Relaxed structures: VC

In VC, every V atom was replaced by Ti, Zr or Hf. Each began in the structure of VC, and the atoms and the lattice relaxed within its symmetry.

VC (Fm-3m), relaxed in optB86b-vdW (VASP):
{"group": "Fm-3m", "cell": {"a": 4.148}, "sites": [["C", "4b", 0, 0, 0.5], ["V", "4a", 0, 0, 0]]}

VC (Fm-3m), relaxed in rSCAN (GPAW):
{"group": "Fm-3m", "cell": {"a": 4.148}, "sites": [["C", "4b", 0, 0, 0.5], ["V", "4a", 0, 0, 0]]}

TiC (Fm-3m), relaxed in optB86b-vdW (VASP):
{"group": "Fm-3m", "cell": {"a": 4.32}, "sites": [["C", "4b", 0, 0, 0.5], ["Ti", "4a", 0, 0, 0]]}

TiC (Fm-3m), relaxed in rSCAN (GPAW):
{"group": "Fm-3m", "cell": {"a": 4.322}, "sites": [["C", "4b", 0, 0, 0.5], ["Ti", "4a", 0, 0, 0]]}

ZrC (Fm-3m), relaxed in optB86b-vdW (VASP):
{"group": "Fm-3m", "cell": {"a": 4.696}, "sites": [["C", "4b", 0, 0, 0.5], ["Zr", "4a", 0, 0, 0]]}

ZrC (Fm-3m), relaxed in rSCAN (GPAW):
{"group": "Fm-3m", "cell": {"a": 4.699}, "sites": [["C", "4b", 0, 0, 0.5], ["Zr", "4a", 0, 0, 0]]}

ZrC (Fm-3m), relaxed in rev-vdW-DF2 (CP2K):
{"group": "Fm-3m", "cell": {"a": 4.713}, "sites": [["C", "4b", 0, 0, 0.5], ["Zr", "4a", 0, 0, 0]]}

HfC (Fm-3m), relaxed in optB86b-vdW (VASP):
{"group": "Fm-3m", "cell": {"a": 4.631}, "sites": [["C", "4b", 0, 0, 0.5], ["Hf", "4a", 0, 0, 0]]}

HfC (Fm-3m), relaxed in rSCAN (GPAW):
{"group": "Fm-3m", "cell": {"a": 4.64}, "sites": [["C", "4b", 0, 0, 0.5], ["Hf", "4a", 0, 0, 0]]}

TiC (Fm-3m), held on the lattice of VC, relaxed in r2SCAN (VASP):
{"group": "Fm-3m", "cell": {"a": 4.148}, "sites": [["C", "4b", 0, 0, 0.5], ["Ti", "4a", 0, 0, 0]]}

TiC (Fm-3m), held on the lattice of VC, relaxed in PBEsol (GPAW):
{"group": "Fm-3m", "cell": {"a": 4.131}, "sites": [["C", "4b", 0, 0, 0.5], ["Ti", "4a", 0, 0, 0]]}

TiC (Fm-3m), held on the lattice of VC, relaxed in optB86b-vdW (VASP):
{"group": "Fm-3m", "cell": {"a": 4.148}, "sites": [["C", "4b", 0, 0, 0.5], ["Ti", "4a", 0, 0, 0]]}

TiC (Fm-3m), held on the lattice of VC, relaxed in rSCAN (GPAW):
{"group": "Fm-3m", "cell": {"a": 4.148}, "sites": [["C", "4b", 0, 0, 0.5], ["Ti", "4a", 0, 0, 0]]}

TiC (Fm-3m), held on the lattice of VC, relaxed in rev-vdW-DF2 (CP2K):
{"group": "Fm-3m", "cell": {"a": 4.152}, "sites": [["C", "4b", 0, 0, 0.5], ["Ti", "4a", 0, 0, 0]]}
